Relaxed structures: InGa2Al3As6

Films of InGa2Al3As6 with (010) faces were cut to different thicknesses. Each has the bulk's composition, and bare surfaces. Indices refer to the conventional cell of the ordered crystal (Cm). The in-plane lattice was held at the bulk's, and all atoms relaxed.

InGa2Al3As6 (Cm), relaxed in PBEsol (GPAW):
{"group": "Cm", "cell": {"a": 7.04, "b": 12.191, "c": 7.048, "beta": 109.54}, "sites": [["Al", "2a", 0.1668, 0, 0.5003], ["Al", "4b", 0.167, 0.166, 0.9999], ["As", "2a", 0.2748, 0, 0.8692], ["As", "2a", 0.2961, 0.5, 0.3921], ["As", "4b", 0.2911, 0.1654, 0.3727], ["As", "4b", 0.2981, 0.3247, 0.8714], ["Ga", "4b", 0.1665, 0.3308, 0.5001], ["In", "2a", 0.1669, 0.5, 0.0001]]}

The (010) surface of InGa2Al3As6 (Cm), 6.1 Å film, relaxed in PBEsol (GPAW):
12
Lattice="7.048 0.0005 0 -2.3549 6.6342 0 0 0 17.2732" pbc="T T F"
As -0.746 4.669 6.238
As 3.896 1.401 6.414
Al 6.079 2.358 7.006
Ga 1.365 5.652 6.98
As 0.578 1.367 8.637
Al 2.973 2.05 8.637
As 2.81 4.528 8.637
In -1.741 5.361 8.637
Al 6.079 2.358 10.267
Ga 1.365 5.652 10.293
As 3.896 1.401 10.859
As -0.746 4.669 11.035

The (010) surface of InGa2Al3As6 (Cm), 12.2 Å film, relaxed in PBEsol (GPAW):
24
Lattice="7.048 0.0005 0 -2.3549 6.6342 0 0 0 23.3592" pbc="T T F"
As -0.787 4.701 6.188
As 3.856 1.423 6.419
Al 5.994 2.437 7.072
Ga 1.266 5.697 7.065
In -1.872 5.459 8.486
Al 2.842 2.139 8.551
As 0.487 1.43 8.654
As 2.722 4.596 8.687
As 3.999 1.339 10.612
Al -0.701 2.149 10.701
As -0.683 4.613 10.699
Ga 1.636 5.483 10.744
Ga 2.814 2.166 12.615
As 0.494 1.296 12.66
As 2.822 4.657 12.748
Al -1.879 5.467 12.658
As 3.899 1.279 14.672
As -0.69 4.747 14.706
Al 1.665 5.457 14.808
In -0.694 2.142 14.873
Ga 2.444 2.38 16.294
Al 4.816 5.754 16.288
As 2.679 4.74 16.94
As 0.391 1.384 17.171

The (010) surface of InGa2Al3As6 (Cm), 18.3 Å film, relaxed in PBEsol (GPAW):
36
Lattice="7.048 0.0005 0 -2.3549 6.6342 0 0 0 29.4453" pbc="T T F"
As -0.817 4.726 6.186
As 3.825 1.442 6.425
Al 5.968 2.457 7.053
Ga 1.24 5.713 7.062
In -1.894 5.475 8.493
As 0.464 1.448 8.624
Al 2.821 2.155 8.564
As 2.698 4.612 8.683
As 3.971 1.358 10.634
Al -0.731 2.17 10.66
As -0.71 4.631 10.71
Ga 1.609 5.5 10.733
As 0.485 1.302 12.59
Ga 2.791 2.176 12.656
As 2.808 4.663 12.726
Al -1.904 5.486 12.677
As 3.853 1.318 14.723
In -0.737 2.176 14.723
As -0.741 4.778 14.723
Al 1.604 5.496 14.723
As 2.808 4.663 16.719
Ga 2.791 2.176 16.789
Al -1.904 5.486 16.769
As 0.485 1.302 16.855
As -0.71 4.631 18.736
Ga 1.609 5.5 18.712
As 3.971 1.358 18.811
Al -0.731 2.17 18.785
As 0.464 1.448 20.821
As 2.698 4.612 20.763
Al 2.821 2.155 20.881
In -1.894 5.475 20.952
Al 5.968 2.457 22.393
Ga 1.24 5.713 22.383
As 3.825 1.442 23.02
As -0.817 4.726 23.26
